Relaxed structures: AuCuAl

In AuCuAl, every Au atom was replaced by Zn, Ag or Pt. Each began in the structure of AuCuAl, and the atoms and the lattice relaxed within its symmetry.

AuCuAl (Ama2), relaxed in PBEsol (our DFT code):
{"group": "Ama2", "cell": {"a": 4.483, "b": 4.619, "c": 8.224}, "sites": [["Al", "4b", 0.25, 0.2933, 0.8482], ["Au", "4b", 0.25, 0.2874, 0.1766], ["Cu", "4b", 0.25, 0.2994, 0.5008]]}

AuCuAl (Ama2), relaxed in GAM (VASP):
{"group": "Ama2", "cell": {"a": 4.509, "b": 4.615, "c": 8.661}, "sites": [["Al", "4b", 0.25, 0.2927, 0.8507], ["Au", "4b", 0.25, 0.284, 0.1766], ["Cu", "4b", 0.25, 0.296, 0.4983]]}

AuCuAl (Ama2), relaxed in r2SCAN+SOC (our DFT code):
{"group": "Ama2", "cell": {"a": 4.496, "b": 4.636, "c": 8.223}, "sites": [["Al", "4b", 0.25, 0.2951, 0.8476], ["Au", "4b", 0.25, 0.2879, 0.177], ["Cu", "4b", 0.25, 0.2999, 0.501]]}

AuCuAl (Ama2), relaxed in HSE06 (our DFT code):
{"group": "Ama2", "cell": {"a": 4.506, "b": 4.616, "c": 8.379}, "sites": [["Al", "4b", 0.25, 0.2848, 0.8488], ["Au", "4b", 0.25, 0.2788, 0.1774], ["Cu", "4b", 0.25, 0.2886, 0.4995]]}

ZnCuAl (Ama2), relaxed in PBEsol (our DFT code):
{"group": "Ama2", "cell": {"a": 4.528, "b": 4.515, "c": 7.823}, "sites": [["Al", "4b", 0.25, 0.3111, 0.8453], ["Cu", "4b", 0.25, 0.3188, 0.5081], ["Zn", "4b", 0.25, 0.3164, 0.1722]]}

ZnCuAl (Ama2), relaxed in GAM (VASP):
{"group": "Ama2", "cell": {"a": 4.521, "b": 4.62, "c": 8.094}, "sites": [["Al", "4b", 0.25, 0.3222, 0.8451], ["Cu", "4b", 0.25, 0.3262, 0.5075], ["Zn", "4b", 0.25, 0.3231, 0.173]]}

ZnCuAl (Ama2), relaxed in r2SCAN+SOC (our DFT code):
{"group": "Ama2", "cell": {"a": 4.512, "b": 4.526, "c": 7.875}, "sites": [["Al", "4b", 0.25, 0.313, 0.8455], ["Cu", "4b", 0.25, 0.3206, 0.5079], ["Zn", "4b", 0.25, 0.318, 0.1721]]}

ZnCuAl (Ama2), relaxed in HSE06 (our DFT code):
{"group": "Ama2", "cell": {"a": 4.615, "b": 4.565, "c": 7.945}, "sites": [["Al", "4b", 0.25, 0.3158, 0.8453], ["Cu", "4b", 0.25, 0.3196, 0.5073], ["Zn", "4b", 0.25, 0.3184, 0.173]]}

AgCuAl (Ama2), relaxed in PBEsol (our DFT code):
{"group": "Ama2", "cell": {"a": 4.383, "b": 4.568, "c": 8.488}, "sites": [["Ag", "4b", 0.25, 0.2954, 0.1748], ["Al", "4b", 0.25, 0.3019, 0.8536], ["Cu", "4b", 0.25, 0.3114, 0.4972]]}

AgCuAl (Ama2), relaxed in r2SCAN+SOC (our DFT code):
{"group": "Ama2", "cell": {"a": 4.393, "b": 4.563, "c": 8.599}, "sites": [["Ag", "4b", 0.25, 0.2925, 0.1747], ["Al", "4b", 0.25, 0.3013, 0.8551], ["Cu", "4b", 0.25, 0.3098, 0.4958]]}

AgCuAl (Ama2), relaxed in HSE06 (our DFT code):
{"group": "Ama2", "cell": {"a": 4.404, "b": 4.601, "c": 8.711}, "sites": [["Ag", "4b", 0.25, 0.2904, 0.175], ["Al", "4b", 0.25, 0.2998, 0.8555], ["Cu", "4b", 0.25, 0.3082, 0.4951]]}

PtCuAl (Ama2), relaxed in PBEsol (our DFT code):
{"group": "Ama2", "cell": {"a": 4.406, "b": 4.588, "c": 7.977}, "sites": [["Al", "4b", 0.25, 0.3042, 0.8411], ["Cu", "4b", 0.25, 0.3166, 0.5064], ["Pt", "4b", 0.25, 0.304, 0.1781]]}

PtCuAl (Ama2), relaxed in r2SCAN+SOC (our DFT code):
{"group": "Ama2", "cell": {"a": 4.415, "b": 4.602, "c": 7.995}, "sites": [["Al", "4b", 0.25, 0.305, 0.8407], ["Cu", "4b", 0.25, 0.3164, 0.5063], ["Pt", "4b", 0.25, 0.304, 0.1785]]}

PtCuAl (Ama2), relaxed in HSE06 (our DFT code):
{"group": "Ama2", "cell": {"a": 4.433, "b": 4.567, "c": 8.108}, "sites": [["Al", "4b", 0.25, 0.2956, 0.8396], ["Cu", "4b", 0.25, 0.305, 0.5054], ["Pt", "4b", 0.25, 0.2954, 0.1805]]}

ZnCuAl (Ama2), held on the lattice of AuCuAl, relaxed in r2SCAN (our DFT code):
{"group": "Ama2", "cell": {"a": 4.494, "b": 4.626, "c": 8.281}, "sites": [["Al", "4b", 0.25, 0.3099, 0.8475], ["Cu", "4b", 0.25, 0.3214, 0.5082], ["Zn", "4b", 0.25, 0.3159, 0.1699]]}

ZnCuAl (Ama2), held on the lattice of AuCuAl, relaxed in PBEsol (our DFT code):
{"group": "Ama2", "cell": {"a": 4.483, "b": 4.619, "c": 8.224}, "sites": [["Al", "4b", 0.25, 0.3084, 0.8473], ["Cu", "4b", 0.25, 0.3215, 0.5087], ["Zn", "4b", 0.25, 0.3155, 0.1696]]}

ZnCuAl (Ama2), held on the lattice of AuCuAl, relaxed in GAM (VASP):
{"group": "Ama2", "cell": {"a": 4.508, "b": 4.615, "c": 8.662}, "sites": [["Al", "4b", 0.25, 0.3122, 0.8474], ["Cu", "4b", 0.25, 0.3174, 0.507], ["Zn", "4b", 0.25, 0.3127, 0.1712]]}

ZnCuAl (Ama2), held on the lattice of AuCuAl, relaxed in r2SCAN+SOC (our DFT code):
{"group": "Ama2", "cell": {"a": 4.496, "b": 4.637, "c": 8.222}, "sites": [["Al", "4b", 0.25, 0.3107, 0.8471], ["Cu", "4b", 0.25, 0.3216, 0.5081], ["Zn", "4b", 0.25, 0.3164, 0.1704]]}

ZnCuAl (Ama2), held on the lattice of AuCuAl, relaxed in HSE06 (our DFT code):
{"group": "Ama2", "cell": {"a": 4.509, "b": 4.612, "c": 8.385}, "sites": [["Al", "4b", 0.25, 0.313, 0.8478], ["Cu", "4b", 0.25, 0.3234, 0.5076], ["Zn", "4b", 0.25, 0.317, 0.1702]]}
